Relaxed structures: RuAsO4

In RuAsO4, one O atom in 16 (next to 2 As and 1 Ru) was replaced by H, N or S. All runs used one cell of 24 atoms, in which the atoms and the lattice relaxed.

RuAsO4 (I41md), relaxed in r2SCAN+D3(BJ)-ATM:
{"group": "I4_1md", "cell": {"a": 6.332, "c": 6.006}, "sites": [["As", "4a", 0, 0, 0.2396], ["O", "8b", 0, 0.1914, 0.0048], ["O", "8b", 0, 0.1928, 0.4748], ["Ru", "4a", 0, 0, 0.752]]}

H substituting for O (next to 2 As and 1 Ru) in RuAsO4 (I41md), 1 in 16, relaxed in r2SCAN:
24
Lattice="0 0.0225 6.0198 0 6.3594 0.0238 -6.3922 0 0" pbc="T T T"
O 0 5.143 0.078
O -4.385 6.344 1.304
O -2.007 6.344 1.304
O -5.166 3.091 1.536
O -1.226 3.091 1.536
Ru -3.196 3.163 1.514
As 0 6.308 1.486
O 0 5.004 2.911
O -3.196 1.964 3.043
As 0 3.199 3.014
O -3.196 4.396 3.007
Ru -3.196 6.356 2.984
H 0 1.504 3.282
O -5.116 3.277 4.424
O -1.277 3.277 4.424
Ru 0 0.073 4.482
As -3.196 3.193 4.475
O -4.406 6.374 4.53
O -1.986 6.374 4.53
O 0 1.317 5.886
O -3.196 1.965 5.858
O -3.196 4.41 5.87
As -3.196 6.351 5.947
Ru 0 3.183 6.027

H substituting for O (next to 2 As and 1 Ru) in RuAsO4 (I41md), 1 in 16, relaxed in PBEsol:
24
Lattice="0 -0.0184 6.0717 0 6.3962 -0.0193 -6.4074 0 0" pbc="T T T"
Ru 0 3.187 0.003
O 0 5.145 0.057
O -4.4 -0.001 1.363
O -2.007 -0.001 1.363
O -5.113 3.144 1.415
O -1.295 3.144 1.415
Ru -3.204 3.184 1.469
As 0 6.316 1.475
O 0 5.053 2.924
O -3.204 1.96 3.005
O -3.204 4.417 2.969
Ru -3.204 6.379 2.972
As 0 3.213 3.059
H 0 1.196 3.345
O -4.446 -0.009 4.494
O -1.962 -0.009 4.494
Ru 0 0.038 4.522
As -3.204 3.189 4.488
O -5.133 3.279 4.491
O -1.274 3.279 4.491
O 0 1.306 5.896
O -3.204 1.948 5.906
O -3.204 4.407 5.924
As -3.204 6.358 5.987

H substituting for O (next to 2 As and 1 Ru) in RuAsO4 (I41md), 1 in 16, relaxed in r2SCAN+D3(BJ)-ATM:
24
Lattice="0 0.0241 6.0117 0 6.3438 0.0255 -6.3789 0 0" pbc="T T T"
O 0 5.132 0.079
O -4.378 6.329 1.304
O -2.001 6.329 1.304
O -5.156 3.081 1.537
O -1.223 3.081 1.537
Ru -3.189 3.154 1.512
As 0 6.303 1.485
O 0 4.991 2.909
O -3.189 1.96 3.04
As 0 3.188 3.011
O -3.189 4.385 3.005
Ru -3.189 6.342 2.982
H 0 1.51 3.27
O -5.103 3.27 4.419
O -1.276 3.27 4.419
Ru 0 0.07 4.475
As -3.189 3.188 4.469
O -4.397 6.359 4.525
O -1.981 6.359 4.525
O 0 1.312 5.882
O -3.189 1.959 5.851
O -3.189 4.401 5.863
As -3.189 6.338 5.939
Ru 0 3.179 6.02

N substituting for O (next to 2 As and 1 Ru) in RuAsO4 (I41md), 1 in 16, relaxed in r2SCAN:
24
Lattice="0 0.0054 6.0016 0 6.3215 0.0056 -6.3398 0 0" pbc="T T T"
O 0 1.228 0.023
Ru 0 3.186 0.02
O 0 5.136 0.042
O -4.377 6.318 1.334
O -1.963 6.318 1.334
As 0 0.035 1.46
O -5.121 3.169 1.531
Ru -3.17 3.157 1.507
O -1.219 3.169 1.531
O 0 5.09 2.846
N 0 1.205 2.929
O -3.17 1.95 3.031
As 0 3.079 2.953
O -3.17 4.365 3.022
Ru -3.17 6.306 3.002
O -5.108 3.2 4.37
As -3.17 3.163 4.44
O -1.232 3.2 4.37
Ru 0 0.029 4.472
O -4.376 6.306 4.534
O -1.963 6.306 4.534
O -3.17 1.947 5.841
O -3.17 4.381 5.85
As -3.17 6.321 5.939

N substituting for O (next to 2 As and 1 Ru) in RuAsO4 (I41md), 1 in 16, relaxed in PBEsol:
24
Lattice="0 0.0025 6.021 0 6.3333 0.0027 -6.3543 0 0" pbc="T T T"
Ru 0 3.189 0.007
O 0 5.13 0.007
O -4.392 6.331 1.375
O -1.962 6.331 1.375
As 0 0.037 1.481
O -5.123 3.175 1.502
Ru -3.177 3.163 1.503
O -1.232 3.175 1.502
O 0 5.104 2.884
N 0 1.209 2.954
O -3.177 1.933 2.994
As 0 3.083 2.969
O -3.177 4.39 2.991
Ru -3.177 6.32 3.002
O -5.127 3.202 4.41
O -1.227 3.202 4.41
Ru 0 0.026 4.482
As -3.177 3.167 4.467
O -4.398 6.314 4.511
O -1.956 6.314 4.511
O -3.177 1.944 5.899
O -3.177 4.39 5.907
O 0 1.24 6.012
As -3.177 6.33 5.97

N substituting for O (next to 2 As and 1 Ru) in RuAsO4 (I41md), 1 in 16, relaxed in r2SCAN+D3(BJ)-ATM:
24
Lattice="0 0.0051 5.9948 0 6.3083 0.0054 -6.3269 0 0" pbc="T T T"
O 0 1.225 0.023
Ru 0 3.179 0.019
O 0 5.125 0.043
O -4.369 6.304 1.332
O -1.958 6.304 1.332
As 0 0.036 1.459
Ru -3.163 3.15 1.505
O -5.11 3.162 1.53
O -1.217 3.162 1.53
O 0 5.077 2.843
N 0 1.203 2.925
As 0 3.074 2.949
O -3.163 1.946 3.028
O -3.163 4.356 3.02
Ru -3.163 6.293 2.998
O -5.097 3.194 4.364
As -3.163 3.156 4.434
O -1.23 3.194 4.364
Ru 0 0.027 4.468
O -4.368 6.293 4.529
O -1.959 6.293 4.529
O -3.163 1.941 5.834
O -3.163 4.372 5.843
As -3.163 6.308 5.932

S substituting for O (next to 2 As and 1 Ru) in RuAsO4 (I41md), 1 in 16, relaxed in r2SCAN:
24
Lattice="-0.0019 -0.0014 6.0971 -0.0599 6.5718 -0.0019 -6.3596 0.0585 0.0015" pbc="T T T"
O -6.344 1.27 0.01
Ru -0.034 3.258 0.041
O -0.168 5.253 0.058
O -1.969 0.049 1.348
O -4.437 6.451 1.294
As -0.16 6.51 1.309
Ru -3.242 3.338 1.518
O -5.152 3.442 1.495
O -1.285 3.304 1.551
O -0.169 5.297 2.918
S -5.952 1.376 2.989
As -0.138 3.526 3.042
Ru -3.258 6.567 3.05
O -3.194 2.09 3.079
O -3.188 4.557 3.081
As -3.245 3.29 4.504
O -1.297 3.351 4.474
O -5.175 3.49 4.473
O -1.992 0.029 4.58
O -4.455 6.45 4.619
Ru -0.086 6.536 4.583
O -3.284 2.136 5.9
O -3.166 4.582 5.965
As -3.274 6.423 6.021
